MnFe2Pt3 (P4/mmm)

MnFe2Pt3 was derived from MnFe2Ni3 (P4/mmm; itself made from NiFe by substitution) by replacing Ni by Pt.

Method
VASP relaxed the cell in PBE, with PBE PAW potentials (Mn_pv, Fe, Pt), a 500 eV cutoff, Gaussian smearing of 0.1 eV. A copy was also relaxed with the machine-learned potential PET-OMat-S.

Computing times, on virtual CPUs of a shared server
Method | k-points | One run
PBE (VASP) | 15×15×4 | 2.1 min on 6 CPUs
PET-OMat-S | n/a | under 1 s on 1 CPU
One run is the wall time to compute the 6-atom cell from scratch, at fixed geometry with those k-points, plus any analysis of its bands, orbitals and charges, which differs between methods.

The density of states is a broadened average over interpolated bands, and can be 20% or more from the value at the Fermi level itself. The formation energy's elemental references include antiferromagnetic fcc Mn. The spins were started parallel, and another order may lie lower.

Structure
The crystal is tetragonal (P4/mmm). Its primitive cell in POSCAR format:
MnFe2Pt3
1.0
2.7749 0 0
0 2.7749 0
0 0 11.1554
Mn Fe Pt
1 2 3
Direct
0 0 0.5
0 0 0.8346
0 0 0.1654
0.5 0.5 0
0.5 0.5 0.33
0.5 0.5 0.67

Properties
Property | Method and value
Formation energy (eV/atom) | PBE gives −0.256, PET-OMat-S gives −0.269
Spin moment per atom (μB) | PBE gives 1.81
Volume per atom (Å³) | PBE gives 14.32, PET-OMat-S gives 14.29
Bulk modulus (GPa) | PET-OMat-S gives 188
Density of states at E_F (states/eV per atom) | PBE gives 0.69

It has no band gap in PBE, and the states at the Fermi level are mainly Fe d and Pt d.

Stability
At 0 K, PET-OMat-S finds no imaginary vibration in a supercell of 24 atoms.